Relaxed structures: HfZr2TiN2

In HfZr2TiN2, every Zr atom was replaced by Nb, Mo or Ta. Each began in the structure of HfZr2TiN2, and the atoms and the lattice relaxed within its symmetry.

HfZr2TiN2 (Pm), relaxed in r2SCAN+SOC (our DFT code):
{"group": "Pm", "cell": {"a": 5.274, "b": 3.223, "c": 5.285, "beta": 91.99}, "sites": [["Hf", "1b", 0.7958, 0.5, 0.2069], ["N", "1a", 0.007, 0, 0.0159], ["N", "1b", 0.4859, 0.5, 0.4803], ["Ti", "1a", 0.3007, 0, 0.2998], ["Zr", "1a", 0.7027, 0, 0.703], ["Zr", "1b", 0.208, 0.5, 0.7942]]}

HfZr2TiN2 (Pm), relaxed in HSEsol (our DFT code):
{"group": "Pm", "cell": {"a": 5.226, "b": 3.19, "c": 5.235, "beta": 92.13}, "sites": [["Hf", "1b", 0.7971, 0.5, 0.2072], ["N", "1a", 0.0079, 0, 0.0141], ["N", "1b", 0.4846, 0.5, 0.4807], ["Ti", "1a", 0.3015, 0, 0.3005], ["Zr", "1a", 0.7014, 0, 0.702], ["Zr", "1b", 0.2076, 0.5, 0.7955]]}

HfZr2TiN2 (Pm), relaxed in HSE06 (our DFT code):
{"group": "Pm", "cell": {"a": 5.261, "b": 3.21, "c": 5.271, "beta": 92.15}, "sites": [["Hf", "1b", 0.7968, 0.5, 0.207], ["N", "1a", 0.0079, 0, 0.0139], ["N", "1b", 0.4845, 0.5, 0.4809], ["Ti", "1a", 0.3018, 0, 0.3009], ["Zr", "1a", 0.7014, 0, 0.702], ["Zr", "1b", 0.2075, 0.5, 0.7953]]}

HfZr2TiN2 (Pm), relaxed in optB88-vdW (CP2K):
{"group": "Pm", "cell": {"a": 5.278, "b": 3.224, "c": 5.292, "beta": 91.95}, "sites": [["Hf", "1b", 0.7953, 0.5, 0.2074], ["N", "1a", 0.0059, 0, 0.0169], ["N", "1b", 0.4868, 0.5, 0.4798], ["Ti", "1a", 0.3, 0, 0.2991], ["Zr", "1a", 0.7031, 0, 0.7033], ["Zr", "1b", 0.2087, 0.5, 0.7935]]}

HfNb2TiN2 (Pm), relaxed in PBEsol (our DFT code):
{"group": "Pm", "cell": {"a": 4.902, "b": 3.035, "c": 5.364, "beta": 91.74}, "sites": [["Hf", "1b", 0.2542, 0.5, 0.8377], ["N", "1a", 0.0019, 0, 0.008], ["N", "1b", 0.4936, 0.5, 0.4884], ["Nb", "1a", 0.7494, 0, 0.6591], ["Nb", "1b", 0.7502, 0.5, 0.166], ["Ti", "1a", 0.2508, 0, 0.3408]]}

HfNb2TiN2 (Pm), relaxed in r2SCAN+SOC (our DFT code):
{"group": "Pm", "cell": {"a": 4.918, "b": 3.045, "c": 5.435, "beta": 91.4}, "sites": [["Hf", "1b", 0.2557, 0.5, 0.8396], ["N", "1a", 0.0034, 0, 0.0075], ["N", "1b", 0.4927, 0.5, 0.4886], ["Nb", "1a", 0.7529, 0, 0.657], ["Nb", "1b", 0.7469, 0.5, 0.1642], ["Ti", "1a", 0.2484, 0, 0.3431]]}

HfNb2TiN2 (Pm), relaxed in HSE06 (our DFT code):
{"group": "Pm", "cell": {"a": 4.896, "b": 3.024, "c": 5.433, "beta": 91.33}, "sites": [["Hf", "1b", 0.2567, 0.5, 0.8412], ["N", "1a", 0.0012, 0, 0.0079], ["N", "1b", 0.4935, 0.5, 0.4884], ["Nb", "1a", 0.755, 0, 0.6552], ["Nb", "1b", 0.7455, 0.5, 0.1634], ["Ti", "1a", 0.2481, 0, 0.3438]]}

HfMo2TiN2 (Pm), relaxed in r2SCAN+SOC (our DFT code):
{"group": "Pm", "cell": {"a": 4.785, "b": 3.002, "c": 5.312, "beta": 91.28}, "sites": [["Hf", "1b", 0.266, 0.5, 0.8422], ["Mo", "1a", 0.7566, 0, 0.655], ["Mo", "1b", 0.7468, 0.5, 0.1673], ["N", "1a", 0.9925, 0, 0.0039], ["N", "1b", 0.5008, 0.5, 0.4868], ["Ti", "1a", 0.2373, 0, 0.3448]]}

HfMo2TiN2 (Pm), relaxed in HSE06 (our DFT code):
{"group": "Pm", "cell": {"a": 4.763, "b": 2.988, "c": 5.288, "beta": 91.38}, "sites": [["Hf", "1b", 0.2658, 0.5, 0.8431], ["Mo", "1a", 0.7565, 0, 0.6535], ["Mo", "1b", 0.748, 0.5, 0.1674], ["N", "1a", 0.9908, 0, 0.0047], ["N", "1b", 0.5012, 0.5, 0.4866], ["Ti", "1a", 0.2378, 0, 0.3447]]}

HfTa2TiN2 (Pm), relaxed in PBEsol (our DFT code):
{"group": "Pm", "cell": {"a": 4.881, "b": 3.014, "c": 5.393, "beta": 91.34}, "sites": [["Hf", "1b", 0.2578, 0.5, 0.84], ["N", "1a", 0.9985, 0, 0.0067], ["N", "1b", 0.4969, 0.5, 0.4892], ["Ta", "1a", 0.7541, 0, 0.657], ["Ta", "1b", 0.7465, 0.5, 0.1642], ["Ti", "1a", 0.2463, 0, 0.343]]}

HfTa2TiN2 (Pm), relaxed in r2SCAN+SOC (our DFT code):
{"group": "Pm", "cell": {"a": 4.893, "b": 3.024, "c": 5.444, "beta": 91.05}, "sites": [["Hf", "1b", 0.2585, 0.5, 0.8411], ["N", "1a", 0.9986, 0, 0.0061], ["N", "1b", 0.4973, 0.5, 0.4894], ["Ta", "1a", 0.7563, 0, 0.6558], ["Ta", "1b", 0.7446, 0.5, 0.1632], ["Ti", "1a", 0.2446, 0, 0.3445]]}

HfTa2TiN2 (Pm), relaxed in HSEsol (our DFT code):
{"group": "Pm", "cell": {"a": 4.856, "b": 2.996, "c": 5.406, "beta": 91.1}, "sites": [["Hf", "1b", 0.2586, 0.5, 0.8417], ["N", "1a", 0.9983, 0, 0.0067], ["N", "1b", 0.4963, 0.5, 0.4893], ["Ta", "1a", 0.7571, 0, 0.6552], ["Ta", "1b", 0.7443, 0.5, 0.163], ["Ti", "1a", 0.2454, 0, 0.3442]]}

HfTa2TiN2 (Pm), relaxed in HSE06 (our DFT code):
{"group": "Pm", "cell": {"a": 4.886, "b": 3.014, "c": 5.444, "beta": 91.03}, "sites": [["Hf", "1b", 0.2583, 0.5, 0.8418], ["N", "1a", 0.9981, 0, 0.0066], ["N", "1b", 0.4964, 0.5, 0.4893], ["Ta", "1a", 0.7572, 0, 0.6549], ["Ta", "1b", 0.7443, 0.5, 0.163], ["Ti", "1a", 0.2456, 0, 0.3444]]}

HfTa2TiN2 (Pm), relaxed in optB88-vdW (CP2K):
{"group": "Pm", "cell": {"a": 4.91, "b": 3.036, "c": 5.445, "beta": 91.04}, "sites": [["Hf", "1b", 0.2586, 0.5, 0.8404], ["N", "1a", 0.9986, 0, 0.0053], ["N", "1b", 0.4977, 0.5, 0.49], ["Ta", "1a", 0.7554, 0, 0.6563], ["Ta", "1b", 0.7454, 0.5, 0.1643], ["Ti", "1a", 0.2442, 0, 0.3438]]}

HfMo2TiN2 (Pm), held on the lattice of HfZr2TiN2, relaxed in r2SCAN (our DFT code):
{"group": "Pm", "cell": {"a": 5.275, "b": 3.224, "c": 5.287, "beta": 92.02}, "sites": [["Hf", "1b", 0.7641, 0.5, 0.1789], ["Mo", "1a", 0.7335, 0, 0.6766], ["Mo", "1b", 0.2364, 0.5, 0.8153], ["N", "1a", 0.009, 0, 0.9963], ["N", "1b", 0.4843, 0.5, 0.507], ["Ti", "1a", 0.2728, 0, 0.3259]]}

HfMo2TiN2 (Pm), held on the lattice of HfZr2TiN2, relaxed in PBEsol (our DFT code):
{"group": "Pm", "cell": {"a": 5.237, "b": 3.198, "c": 5.247, "beta": 92.13}, "sites": [["Hf", "1b", 0.7657, 0.5, 0.1779], ["Mo", "1a", 0.7313, 0, 0.6761], ["Mo", "1b", 0.234, 0.5, 0.8163], ["N", "1a", 0.0105, 0, 0.9937], ["N", "1b", 0.486, 0.5, 0.5079], ["Ti", "1a", 0.2725, 0, 0.328]]}

HfMo2TiN2 (Pm), held on the lattice of HfZr2TiN2, relaxed in r2SCAN+SOC (our DFT code):
{"group": "Pm", "cell": {"a": 5.274, "b": 3.223, "c": 5.286, "beta": 91.99}, "sites": [["Hf", "1b", 0.7641, 0.5, 0.1786], ["Mo", "1a", 0.7335, 0, 0.6765], ["Mo", "1b", 0.2366, 0.5, 0.8155], ["N", "1a", 0.0088, 0, 0.9966], ["N", "1b", 0.4843, 0.5, 0.5068], ["Ti", "1a", 0.2727, 0, 0.326]]}

HfMo2TiN2 (Pm), held on the lattice of HfZr2TiN2, relaxed in HSE06 (our DFT code):
{"group": "Pm", "cell": {"a": 5.261, "b": 3.21, "c": 5.27, "beta": 92.13}, "sites": [["Hf", "1b", 0.7649, 0.5, 0.177], ["Mo", "1a", 0.7315, 0, 0.6741], ["Mo", "1b", 0.2371, 0.5, 0.818], ["N", "1a", 0.0096, 0, 0.9955], ["N", "1b", 0.4817, 0.5, 0.5075], ["Ti", "1a", 0.2752, 0, 0.328]]}
